Relaxed structures: CaBiO2I

Films of CaBiO2I with (100) faces were cut to different thicknesses. Each has the bulk's composition, and bare surfaces. The in-plane lattice was held at the bulk's, and all atoms relaxed.

CaBiO2I (I4mm), relaxed in r2SCAN+D3(BJ) (our DFT code):
{"group": "I4mm", "cell": {"a": 3.977, "c": 13.304}, "sites": [["Bi", "2a", 0, 0, 0.3403], ["Ca", "2a", 0, 0, 0.003], ["I", "2a", 0, 0, 0.6534], ["O", "4b", 0, 0.5, 0.4163]]}

CaBiO2I (I4mm), relaxed in LDA (CP2K):
{"group": "I4mm", "cell": {"a": 3.965, "c": 12.987}, "sites": [["Bi", "2a", 0, 0, 0.337], ["Ca", "2a", 0, 0, 0.0031], ["I", "2a", 0, 0, 0.6551], ["O", "4b", 0, 0.5, 0.417]]}

The (100) surface of CaBiO2I (I4mm), 4.0 Å film, relaxed in HSE06 (our DFT code):
10
Lattice="3.9844 0 0 0 13.595 0 0 0 14.9876" pbc="T T F"
O 0 12.01 5.351
Bi 1.992 11.172 5.908
Ca 0 0.033 6.937
I 1.992 2.592 6.873
O 1.992 12.657 7.278
O 0 5.859 7.709
Ca 1.992 6.83 8.05
I 0 9.39 8.115
Bi 0 4.374 9.08
O 1.992 5.212 9.636

The (100) surface of CaBiO2I (I4mm), 4.0 Å film, relaxed in PBEsol (our DFT code):
10
Lattice="3.9754 0 0 0 13.1747 0 0 0 14.9876" pbc="T T F"
O 0 11.541 5.451
Bi 1.988 10.728 6.101
I 1.988 2.6 6.608
Ca 0 0.067 6.903
O 1.988 12.337 7.363
O 0 5.75 7.625
Ca 1.988 6.655 8.084
I 0 9.188 8.379
Bi 0 4.141 8.887
O 1.988 4.954 9.537

The (100) surface of CaBiO2I (I4mm), 4.0 Å film, relaxed in r2SCAN (our DFT code):
10
Lattice="3.9929 0 0 0 13.5113 0 0 0 14.9876" pbc="T T F"
O 0 11.966 5.347
Bi 1.996 11.101 5.886
I 1.996 2.576 6.891
Ca 0 0.024 6.973
O 1.996 12.559 7.3
O 0 5.804 7.687
Ca 1.996 6.78 8.014
I 0 9.331 8.097
Bi 0 4.345 9.102
O 1.996 5.21 9.641

The (100) surface of CaBiO2I (I4mm), 4.0 Å film, relaxed in r2SCAN+D3(BJ) (our DFT code):
10
Lattice="3.9775 0 0 0 13.2954 0 0 0 14.9876" pbc="T T F"
O 0 11.697 5.36
Bi 1.989 10.859 5.956
I 1.989 2.603 6.703
Ca 0 0.061 6.897
O 1.989 12.395 7.285
O 0 5.747 7.702
Ca 1.989 6.709 8.091
I 0 9.251 8.284
Bi 0 4.212 9.032
O 1.989 5.049 9.627

The (100) surface of CaBiO2I (I4mm), 4.0 Å film, relaxed in LDA (CP2K):
10
Lattice="3.9632 0 0 0 12.9906 0 0 0 14.9876" pbc="T T F"
O 0 11.362 5.472
Bi 1.982 10.547 6.123
I 1.982 2.577 6.553
Ca 0 0.088 6.902
O 1.982 12.179 7.36
O 0 5.684 7.628
Ca 1.982 6.583 8.086
I 0 9.072 8.435
Bi 0 4.052 8.865
O 1.982 4.867 9.515

The (100) surface of CaBiO2I (I4mm), 6.0 Å film, relaxed in HSE06 (our DFT code):
15
Lattice="3.9844 0 0 0 13.595 0 0 0 16.9751" pbc="T T F"
I 1.992 1.7 6.33
Bi 1.992 11.826 6.524
O 0 12.568 6.527
Ca 1.992 6.544 6.628
O 0 5.714 6.652
Ca 0 0.382 8.488
Bi 0 4.541 8.488
O 1.992 5.452 8.488
I 0 9.024 8.488
O 1.992 12.487 8.488
O 0 5.714 10.323
Ca 1.992 6.544 10.347
O 0 12.568 10.448
Bi 1.992 11.826 10.451
I 1.992 1.7 10.645

The (100) surface of CaBiO2I (I4mm), 6.0 Å film, relaxed in PBEsol (our DFT code):
15
Lattice="3.9754 0 0 0 13.1747 0 0 0 16.9751" pbc="T T F"
I 1.988 1.817 6.422
O 0 12.187 6.483
O 0 5.474 6.608
Ca 1.988 6.27 6.585
Bi 1.988 11.362 6.564
Ca 0 0.422 8.488
Bi 0 4.304 8.488
O 1.988 5.285 8.488
I 0 8.829 8.488
O 1.988 12.175 8.488
O 0 5.474 10.367
Ca 1.988 6.27 10.39
Bi 1.988 11.362 10.411
O 0 12.187 10.492
I 1.988 1.817 10.553

The (100) surface of CaBiO2I (I4mm), 6.0 Å film, relaxed in r2SCAN (our DFT code):
15
Lattice="3.9929 0 0 0 13.5113 0 0 0 16.9751" pbc="T T F"
I 1.996 1.752 6.347
Bi 1.996 11.721 6.532
O 0 12.492 6.53
O 0 5.659 6.638
Ca 1.996 6.486 6.614
Ca 0 0.401 8.488
Bi 0 4.48 8.488
O 1.996 5.415 8.488
I 0 8.972 8.488
O 1.996 12.433 8.488
O 0 5.659 10.337
Ca 1.996 6.486 10.361
Bi 1.996 11.721 10.443
O 0 12.492 10.445
I 1.996 1.752 10.628

The (100) surface of CaBiO2I (I4mm), 6.0 Å film, relaxed in r2SCAN+D3(BJ) (our DFT code):
15
Lattice="3.9775 0 0 0 13.2954 0 0 0 16.9751" pbc="T T F"
I 1.989 1.781 6.361
Bi 1.989 11.498 6.543
O 0 12.292 6.52
O 0 5.548 6.624
Ca 1.989 6.373 6.598
Ca 0 0.42 8.488
Bi 0 4.382 8.488
O 1.989 5.335 8.488
I 0 8.842 8.488
O 1.989 12.237 8.488
O 0 5.548 10.352
Ca 1.989 6.373 10.378
Bi 1.989 11.498 10.433
O 0 12.292 10.456
I 1.989 1.781 10.614

The (100) surface of CaBiO2I (I4mm), 6.0 Å film, relaxed in LDA (CP2K):
15
Lattice="3.9632 0 0 0 12.9906 0 0 0 16.9751" pbc="T T F"
I 1.982 1.816 6.437
O 0 12.015 6.508
O 0 5.398 6.604
Ca 1.982 6.194 6.581
Bi 1.982 11.172 6.577
Ca 0 0.439 8.488
Bi 0 4.225 8.488
O 1.982 5.213 8.488
I 0 8.659 8.488
O 1.982 12.04 8.488
O 0 5.398 10.371
Ca 1.982 6.194 10.394
Bi 1.982 11.172 10.399
I 1.982 1.816 10.538
O 0 12.015 10.467

The (100) surface of CaBiO2I (I4mm), 8.0 Å film, relaxed in HSE06 (our DFT code):
20
Lattice="3.9844 0 0 0 13.595 0 0 0 18.9627" pbc="T T F"
O 0 12.381 4.82
Bi 1.992 11.396 5.033
I 0 8.966 6.378
O 1.992 12.327 6.858
Ca 0 13.464 6.882
I 1.992 2.102 8.13
O 0 5.91 8.21
Ca 1.992 6.902 8.198
O 0 12.415 8.863
Bi 1.992 11.456 9.122
Bi 0 4.658 9.841
O 1.992 5.617 10.1
Ca 0 0.104 10.765
I 0 8.9 10.833
O 1.992 12.707 10.753
O 0 5.529 12.104
Ca 1.992 6.667 12.081
I 1.992 2.169 12.585
Bi 0 4.598 13.93
O 1.992 5.584 14.142

The (100) surface of CaBiO2I (I4mm), 8.0 Å film, relaxed in PBEsol (our DFT code):
20
Lattice="3.9754 0 0 0 13.1747 0 0 0 18.9627" pbc="T T F"
O 0 12.022 4.769
Bi 1.988 11.009 4.998
I 0 8.71 6.433
O 1.988 11.991 6.82
Ca 0 13.082 6.838
I 1.988 2.05 8.247
O 0 5.691 8.235
Ca 1.988 6.678 8.268
O 0 12.034 8.798
Bi 1.988 11.043 9.052
Bi 0 4.455 9.911
O 1.988 5.446 10.165
Ca 0 0.09 10.695
I 0 8.637 10.716
O 1.988 12.278 10.728
O 0 5.403 12.143
Ca 1.988 6.495 12.125
I 1.988 2.123 12.53
Bi 0 4.422 13.965
O 1.988 5.435 14.194

The (100) surface of CaBiO2I (I4mm), 8.0 Å film, relaxed in r2SCAN (our DFT code):
20
Lattice="3.9929 0 0 0 13.5113 0 0 0 18.9627" pbc="T T F"
O 0 12.304 4.774
Bi 1.996 11.305 4.989
I 0 8.915 6.415
O 1.996 12.264 6.812
Ca 0 13.394 6.833
I 1.996 2.087 8.141
O 0 5.874 8.257
Ca 1.996 6.873 8.262
O 0 12.337 8.806
Bi 1.996 11.367 9.067
Bi 0 4.611 9.895
O 1.996 5.582 10.156
Ca 0 0.117 10.701
O 1.996 12.63 10.705
I 0 8.842 10.822
Ca 1.996 6.639 12.13
O 0 5.508 12.151
I 1.996 2.159 12.548
Bi 0 4.55 13.974
O 1.996 5.548 14.188

The (100) surface of CaBiO2I (I4mm), 8.0 Å film, relaxed in r2SCAN+D3(BJ) (our DFT code):
20
Lattice="3.9775 0 0 0 13.2954 0 0 0 18.9627" pbc="T T F"
O 0 12.128 4.744
Bi 1.989 11.123 4.961
I 0 8.754 6.421
O 1.989 12.078 6.782
Ca 0 13.207 6.813
I 1.989 2.085 8.148
O 0 5.749 8.275
Ca 1.989 6.75 8.274
O 0 12.14 8.776
Bi 1.989 11.159 9.031
Bi 0 4.511 9.932
O 1.989 5.493 10.186
Ca 0 0.103 10.689
O 1.989 12.396 10.688
I 0 8.733 10.815
Ca 1.989 6.56 12.15
O 0 5.431 12.181
I 1.989 2.107 12.542
Bi 0 4.475 14.002
O 1.989 5.48 14.218

The (100) surface of CaBiO2I (I4mm), 8.0 Å film, relaxed in LDA (CP2K):
20
Lattice="3.9632 0 0 0 12.9906 0 0 0 18.9627" pbc="T T F"
O 0 11.853 4.77
Bi 1.982 10.838 4.993
I 0 8.571 6.474
O 1.982 11.849 6.802
Ca 0 12.929 6.822
I 1.982 2.012 8.27
O 0 5.608 8.262
Ca 1.982 6.591 8.295
O 0 11.869 8.771
Bi 1.982 10.87 9.022
Bi 0 4.375 9.941
O 1.982 5.374 10.192
Ca 0 0.096 10.668
I 0 8.508 10.692
O 1.982 12.104 10.7
Ca 1.982 6.433 12.141
O 0 5.354 12.161
I 1.982 2.076 12.489
Bi 0 4.342 13.969
O 1.982 5.358 14.192

The (100) surface of CaBiO2I (I4mm), 9.9 Å film, relaxed in HSE06 (our DFT code):
25
Lattice="3.9844 0 0 0 13.595 0 0 0 20.9503" pbc="T T F"
I 1.992 2.003 6.508
O 0 12.499 6.46
O 0 5.698 6.597
Ca 1.992 6.558 6.6
Bi 1.992 11.657 6.608
I 0 9.022 8.049
Ca 0 0.267 8.395
Bi 0 4.534 8.387
O 1.992 5.524 8.512
O 1.992 12.505 8.492
I 1.992 1.992 10.475
O 0 5.559 10.475
Ca 1.992 6.563 10.475
Bi 1.992 11.548 10.475
O 0 12.525 10.475
O 1.992 5.524 12.438
O 1.992 12.505 12.459
Ca 0 0.267 12.555
Bi 0 4.534 12.563
I 0 9.022 12.901
Ca 1.992 6.558 14.35
Bi 1.992 11.657 14.342
I 1.992 2.003 14.442
O 0 5.698 14.353
O 0 12.499 14.491

The (100) surface of CaBiO2I (I4mm), 9.9 Å film, relaxed in PBEsol (our DFT code):
25
Lattice="3.9754 0 0 0 13.1747 0 0 0 20.9503" pbc="T T F"
O 0 12.123 6.453
I 1.988 1.988 6.552
O 0 5.512 6.553
Ca 1.988 6.355 6.586
Bi 1.988 11.242 6.626
I 0 8.756 8.149
Ca 0 0.256 8.423
Bi 0 4.35 8.381
O 1.988 5.379 8.506
O 1.988 12.134 8.509
I 1.988 1.983 10.475
O 0 5.385 10.475
Ca 1.988 6.387 10.475
Bi 1.988 11.118 10.475
O 0 12.134 10.475
O 1.988 5.379 12.444
O 1.988 12.134 12.441
Ca 0 0.256 12.528
Bi 0 4.35 12.569
I 0 8.756 12.802
Bi 1.988 11.242 14.324
I 1.988 1.988 14.398
O 0 5.512 14.397
Ca 1.988 6.355 14.364
O 0 12.123 14.497

The (100) surface of CaBiO2I (I4mm), 9.9 Å film, relaxed in r2SCAN (our DFT code):
25
Lattice="3.9929 0 0 0 13.5113 0 0 0 20.9503" pbc="T T F"
I 1.996 1.979 6.491
O 0 12.424 6.465
O 0 5.666 6.588
Ca 1.996 6.528 6.599
Bi 1.996 11.573 6.602
I 0 8.948 8.115
Ca 0 0.262 8.404
Bi 0 4.502 8.394
O 1.996 5.503 8.517
O 1.996 12.43 8.493
I 1.996 1.986 10.475
O 0 5.546 10.475
Ca 1.996 6.565 10.475
Bi 1.996 11.447 10.475
O 0 12.446 10.475
O 1.996 5.503 12.434
Ca 0 0.262 12.546
O 1.996 12.43 12.457
Bi 0 4.502 12.557
I 0 8.948 12.835
Bi 1.996 11.573 14.348
O 0 5.666 14.362
Ca 1.996 6.528 14.351
I 1.996 1.979 14.46
O 0 12.424 14.485

The (100) surface of CaBiO2I (I4mm), 9.9 Å film, relaxed in r2SCAN+D3(BJ) (our DFT code):
25
Lattice="3.9775 0 0 0 13.2954 0 0 0 20.9503" pbc="T T F"
I 1.989 1.964 6.496
O 0 12.218 6.462
O 0 5.573 6.583
Ca 1.989 6.435 6.598
Bi 1.989 11.36 6.609
I 0 8.798 8.191
Ca 0 0.263 8.412
Bi 0 4.424 8.404
O 1.989 5.431 8.522
O 1.989 12.22 8.494
I 1.989 1.968 10.475
O 0 5.468 10.475
Ca 1.989 6.501 10.475
Bi 1.989 11.234 10.475
O 0 12.241 10.475
O 1.989 5.431 12.428
Ca 0 0.263 12.538
Bi 0 4.424 12.547
O 1.989 12.22 12.456
I 0 8.798 12.759
Bi 1.989 11.36 14.341
O 0 5.573 14.367
Ca 1.989 6.435 14.352
I 1.989 1.964 14.455
O 0 12.218 14.489

The (100) surface of CaBiO2I (I4mm), 9.9 Å film, relaxed in LDA (CP2K):
25
Lattice="3.9632 0 0 0 12.9906 0 0 0 20.9503" pbc="T T F"
O 0 11.953 6.479
I 1.982 1.947 6.568
O 0 5.437 6.557
Ca 1.982 6.28 6.589
Bi 1.982 11.063 6.637
I 0 8.602 8.2
Ca 0 0.263 8.44
Bi 0 4.28 8.392
O 1.982 5.318 8.514
O 1.982 11.974 8.518
I 1.982 1.958 10.475
O 0 5.333 10.475
Ca 1.982 6.339 10.475
Bi 1.982 10.936 10.475
O 0 11.971 10.475
O 1.982 5.318 12.436
O 1.982 11.974 12.433
Ca 0 0.263 12.51
Bi 0 4.28 12.558
I 0 8.602 12.75
Bi 1.982 11.063 14.313
I 1.982 1.947 14.383
O 0 5.437 14.393
Ca 1.982 6.28 14.361
O 0 11.953 14.471
